Relaxed structures: Ti3Pd5

In Ti3Pd5, one Pd atom in 20 (next to 5 Pd and 5 Ti) was replaced by Y or Er. All runs used one cell of 32 atoms, in which the atoms and the lattice relaxed.

Y substituting for Pd (next to 5 Pd and 5 Ti) in Ti3Pd5 (P4/mmm), 1 in 20, relaxed in r2SCAN:
{"group": "I4mm", "cell": {"a": 6.602, "c": 23.197}, "sites": [["Pd", "2a", 0, 0, 0.1966], ["Pd", "2a", 0, 0, 0.6873], ["Pd", "2a", 0, 0, 0.8042], ["Pd", "4b", 0, 0.5, 0.1877], ["Pd", "4b", 0, 0.5, 0.3069], ["Pd", "8c", 0.2283, 0.2283, 0.9997], ["Pd", "8c", 0.2365, 0.2365, 0.8791], ["Pd", "8c", 0.2482, 0.2482, 0.1207], ["Ti", "2a", 0, 0, 0.0718], ["Ti", "2a", 0, 0, 0.4544], ["Ti", "2a", 0, 0, 0.5672], ["Ti", "2a", 0, 0, 0.9336], ["Ti", "4b", 0, 0.5, 0.0662], ["Ti", "4b", 0, 0.5, 0.4313], ["Ti", "8c", 0.2418, 0.2418, 0.7435], ["Y", "2a", 0, 0, 0.3288]]}

Y substituting for Pd (next to 5 Pd and 5 Ti) in Ti3Pd5 (P4/mmm), 1 in 20, relaxed in PBEsol:
{"group": "I4mm", "cell": {"a": 6.567, "c": 22.926}, "sites": [["Pd", "2a", 0, 0, 0.1954], ["Pd", "2a", 0, 0, 0.6872], ["Pd", "2a", 0, 0, 0.805], ["Pd", "4b", 0, 0.5, 0.1876], ["Pd", "4b", 0, 0.5, 0.3075], ["Pd", "8c", 0.23, 0.23, 0], ["Pd", "8c", 0.2375, 0.2375, 0.8791], ["Pd", "8c", 0.2493, 0.2493, 0.1209], ["Ti", "2a", 0, 0, 0.072], ["Ti", "2a", 0, 0, 0.4523], ["Ti", "2a", 0, 0, 0.5664], ["Ti", "2a", 0, 0, 0.9335], ["Ti", "4b", 0, 0.5, 0.0665], ["Ti", "4b", 0, 0.5, 0.4312], ["Ti", "8c", 0.2416, 0.2416, 0.7438], ["Y", "2a", 0, 0, 0.3273]]}

Y substituting for Pd (next to 5 Pd and 5 Ti) in Ti3Pd5 (P4/mmm), 1 in 20, relaxed in HSE06:
{"group": "I4mm", "cell": {"a": 6.586, "c": 23.244}, "sites": [["Pd", "2a", 0, 0, 0.1973], ["Pd", "2a", 0, 0, 0.6877], ["Pd", "2a", 0, 0, 0.8036], ["Pd", "4b", 0, 0.5, 0.1878], ["Pd", "4b", 0, 0.5, 0.3064], ["Pd", "8c", 0.2251, 0.2251, 0.9995], ["Pd", "8c", 0.236, 0.236, 0.8788], ["Pd", "8c", 0.248, 0.248, 0.1204], ["Ti", "2a", 0, 0, 0.0716], ["Ti", "2a", 0, 0, 0.4568], ["Ti", "2a", 0, 0, 0.5671], ["Ti", "2a", 0, 0, 0.9331], ["Ti", "4b", 0, 0.5, 0.066], ["Ti", "4b", 0, 0.5, 0.4321], ["Ti", "8c", 0.2415, 0.2415, 0.7432], ["Y", "2a", 0, 0, 0.3308]]}
